Relaxed structures: AgGaTe2

In AgGaTe2, one Ag atom in 8 was replaced by Zn or Pb. All runs used one cell of 32 atoms, in which the atoms and the lattice relaxed.

Zn substituting for Ag in AgGaTe2 (I-42d), 1 in 8, relaxed in r2SCAN (VASP):
{"group": "I-4", "cell": {"a": 8.98, "c": 24.398}, "sites": [["Ag", "2b", 0, 0, 0.5], ["Ag", "2c", 0, 0.5, 0.25], ["Ag", "2d", 0, 0.5, 0.75], ["Ag", "8g", 0.2469, 0.2483, 0.1238], ["Ga", "4e", 0, 0, 0.2524], ["Ga", "4f", 0, 0.5, 0.5014], ["Ga", "8g", 0.2447, 0.251, 0.874], ["Te", "8g", 0.0062, 0.2402, 0.8111], ["Te", "8g", 0.0092, 0.2444, 0.3141], ["Te", "8g", 0.0095, 0.7422, 0.5634], ["Te", "8g", 0.0114, 0.7507, 0.0605], ["Zn", "2a", 0, 0, 0]]}

Zn substituting for Ag in AgGaTe2 (I-42d), 1 in 8, relaxed in PBEsol (VASP):
{"group": "I-4", "cell": {"a": 8.868, "c": 24.366}, "sites": [["Ag", "2b", 0, 0, 0.5], ["Ag", "2c", 0, 0.5, 0.25], ["Ag", "2d", 0, 0.5, 0.75], ["Ag", "8g", 0.2463, 0.2478, 0.1239], ["Ga", "4e", 0, 0, 0.2525], ["Ga", "4f", 0, 0.5, 0.5021], ["Ga", "8g", 0.2451, 0.2516, 0.874], ["Te", "8g", 0.0038, 0.2427, 0.8112], ["Te", "8g", 0.006, 0.7455, 0.5634], ["Te", "8g", 0.0063, 0.2474, 0.3141], ["Te", "8g", 0.009, 0.7506, 0.0607], ["Zn", "2a", 0, 0, 0]]}

Pb substituting for Ag in AgGaTe2 (I-42d), 1 in 8, relaxed in r2SCAN (VASP):
{"group": "I-4", "cell": {"a": 9.116, "c": 24.493}, "sites": [["Ag", "2b", 0, 0, 0.5], ["Ag", "2c", 0, 0.5, 0.25], ["Ag", "2d", 0, 0.5, 0.75], ["Ag", "8g", 0.24, 0.2506, 0.6269], ["Ga", "4e", 0, 0, 0.2481], ["Ga", "4f", 0, 0.5, 0.5018], ["Ga", "8g", 0.2421, 0.7533, 0.6286], ["Pb", "2a", 0, 0, 0], ["Te", "8g", 0.0064, 0.2378, 0.3099], ["Te", "8g", 0.0088, 0.2422, 0.8123], ["Te", "8g", 0.0095, 0.7189, 0.0709], ["Te", "8g", 0.0108, 0.744, 0.5624]]}

Pb substituting for Ag in AgGaTe2 (I-42d), 1 in 8, relaxed in PBEsol (VASP):
{"group": "I-4", "cell": {"a": 8.99, "c": 24.48}, "sites": [["Ag", "2b", 0, 0, 0.5], ["Ag", "2c", 0, 0.5, 0.25], ["Ag", "2d", 0, 0.5, 0.75], ["Ag", "8g", 0.2405, 0.2507, 0.6269], ["Ga", "4e", 0, 0, 0.2479], ["Ga", "4f", 0, 0.5, 0.5021], ["Ga", "8g", 0.2416, 0.7538, 0.6288], ["Pb", "2a", 0, 0, 0], ["Te", "8g", 0.0031, 0.2405, 0.3098], ["Te", "8g", 0.0061, 0.2453, 0.8123], ["Te", "8g", 0.0069, 0.7192, 0.0712], ["Te", "8g", 0.0076, 0.7467, 0.5624]]}
